Crystal record: TiNb2MoN4 (P3m1)

The starting structure is that of MoN (P6_3/mmc), with 1/2 of the Mo replaced by Nb and 1/4 of the Mo replaced by Ti in one ordered arrangement.

VASP relaxed the cell in r2SCAN, with PBE PAW potentials (N, Ti_sv, Nb_sv, Mo_sv), a 520 eV cutoff, Gaussian smearing of 0.1 eV. A copy was also relaxed with PBE (VASP) and the machine-learned potential PET-MAD-S 1.6.

Computing times, on virtual CPUs of a shared server
Method | k-points | One run
r2SCAN (VASP) | 14×14×3 | not given
r2SCAN (GPAW) | 14×14×3 | 3.9 min on 8 CPUs
PBE (VASP) | 14×14×3 | not given
rSCAN (Quantum ESPRESSO) | 14×14×3 | not given
PET-MAD-S 1.6 | n/a | under 1 s on 1 CPU
One run is the wall time to compute the 8-atom cell from scratch, at fixed geometry with those k-points, plus any analysis of its bands, orbitals and charges, which differs between methods.

The density of states is a broadened average over interpolated bands, and can be 20% or more from the value at the Fermi level itself. The k-mesh alone can make changes of about 3% in the density of states, so its trend here is hardly resolved.

Property | Method and value
Formation energy (eV/atom) | r2SCAN gives −1.195, PBE gives −1.024, PET-MAD-S 1.6 gives −1.198
Volume per atom (Å³) | r2SCAN gives 10.37, PBE gives 10.44, PET-MAD-S 1.6 gives 10.38
Bulk modulus (GPa) | PET-MAD-S 1.6 gives 252
Density of states at E_F (states/eV per atom) | r2SCAN gives 0.37, PBE gives 0.39
Shear modulus (GPa) | PET-MAD-S 1.6 gives 182
Debye temperature from elasticity (K) | PET-MAD-S 1.6 gives 732

It has no band gap in r2SCAN, and the states at the Fermi level are mainly Ti d, Nb d and Mo d. Local-orbital PBEsol in the program SIESTA disagrees on the bulk modulus, giving 334 GPa.

At 0 K, local-orbital PBEsol in the program SIESTA finds no imaginary vibration at the zone centre.

Trigonal, P3m1 (No. 156), with a = 2.907 Å, c = 11.332 Å
N 1b (1/3, 2/3, 0.6362), 1c (2/3, 1/3, 0.3701), 1c (2/3, 1/3, 0.1174), 1b (1/3, 2/3, 0.8774)
Ti 1a (0, 0, 0.9986)
Nb 1a (0, 0, 0.2444), 1a (0, 0, 0.5004)
Mo 1a (0, 0, 0.7555)